Relaxed structures: In2SbBi

In In2SbBi at 6 GPa, every In atom was replaced by Ga or Tl. Each began in the structure of In2SbBi, and the atoms and the lattice relaxed at 6 GPa within its symmetry.

In2SbBi (P4mm), at 6 GPa, relaxed in PBE+D3(BJ):
{"group": "P4mm", "cell": {"a": 4.797, "c": 4.431}, "sites": [["Bi", "1a", 0, 0, 0.5753], ["In", "2c", 0, 0.5, 0.0042], ["Sb", "1b", 0.5, 0.5, 0.4163]]}

Ga2SbBi (P4mm), at 6 GPa, relaxed in PBE+D3(BJ):
{"group": "P4mm", "cell": {"a": 4.604, "c": 4.192}, "sites": [["Bi", "1a", 0, 0, 0.5861], ["Ga", "2c", 0, 0.5, 0.0058], ["Sb", "1b", 0.5, 0.5, 0.4023]]}

Tl2SbBi (P4/mmm), at 6 GPa, relaxed in PBE+D3(BJ):
{"group": "P4/mmm", "cell": {"a": 4.59, "c": 5.038}, "sites": [["Bi", "1b", 0, 0, 0.5], ["Sb", "1d", 0.5, 0.5, 0.5], ["Tl", "2f", 0, 0.5, 0]]}
